Tetragonal Ti2VGe2 from first principles

The starting structure is a calculated one from the Alexandria database (agm003023984).

Structure relaxed by r2SCAN in our DFT code. Also run on that structure: the hybrid HSE06 (our DFT code). Relaxed separately: PBEsol (our DFT code) and the machine-learned potential SevenNet-0.

Computing times, on virtual CPUs of a shared Intel Xeon server
Method | k-points | One run
r2SCAN (our DFT code) | 5×5×9 | 82 s on 1 CPU
r2SCAN (VASP) | 5×5×9 | not given
PBEsol (our DFT code) | 5×5×9 | 26 s on 1 CPU
r2SCAN+D3(BJ)-ATM (our DFT code) | 5×5×9 | 51 s on 1 CPU
HSE06 (our DFT code) | 5×5×9 | 3 min on 6 CPUs
HISS (our DFT code) | 5×5×9 | 2.6 min on 6 CPUs
SevenNet-0 | n/a | under 1 s on 1 CPU
PBEsol+DMFT (w2dynamics) | 10×6×6 | not given
One run is the wall time to compute the 10-atom cell from scratch, at fixed geometry with those k-points, plus any analysis of its bands, orbitals and charges, which differs between methods. DMFT's k-points and times are for primitive cells, which can have fewer atoms, and one run covers its bands and all the iterations of its loop.

HSE06 tends to make a metal's bands too wide and its moments too large, so a GGA is often nearer to measurement. The density of states is a broadened average over interpolated bands, and can be 20% or more from the value at the Fermi level itself.

data_Ti2VGe2
_symmetry_space_group_name_H-M 'P4/mbm'
_symmetry_Int_Tables_number 127
_cell_length_a 6.564
_cell_length_b 6.564
_cell_length_c 3.546
_cell_angle_alpha 90
_cell_angle_beta 90
_cell_angle_gamma 90
loop_
_atom_site_label
_atom_site_fract_x
_atom_site_fract_y
_atom_site_fract_z
Ti1 0.3298 0.1702 0
V1 0 0 0.5
Ge1 0.1344 0.3656 0.5

Formation energy (eV/atom): r2SCAN gives −0.613, PBEsol gives −0.632, SevenNet-0 gives −0.594
Volume per atom (Å³): r2SCAN gives 15.28, PBEsol gives 14.96, SevenNet-0 gives 15.66
Bulk modulus (GPa): PBEsol gives 157, SevenNet-0 gives 127
Density of states at E_F (states/eV per atom): r2SCAN gives 0.53, HSE06 gives 0.39, PBEsol gives 0.57
Shear modulus (GPa): PBEsol gives 97, SevenNet-0 gives 36
Debye temperature from elasticity (K): PBEsol gives 518, SevenNet-0 gives 322
Highest phonon at Γ (cm⁻¹): PBEsol gives 343, SevenNet-0 gives 269

It has no band gap in r2SCAN, and the states at the Fermi level are mainly Ti d and V d. It has none in HSE06 or HISS either. Dynamical mean-field theory (PBEsol+DMFT in w2dynamics; U = 3.7 eV and J = 0.57 eV on Ti d; U = 4.9 eV and J = 0.64 eV on V d) describes the paramagnet at 600 K. Such results depend on U and J. The paramagnet is a Fermi liquid. It has a mass enhancement of 1.3 and no large unscreened d moment.

At 0 K, PBEsol finds no imaginary vibration at the zone centre, though SevenNet-0 finds it unstable, with imaginary vibration in a supercell of 80 atoms (down to 53i cm⁻¹).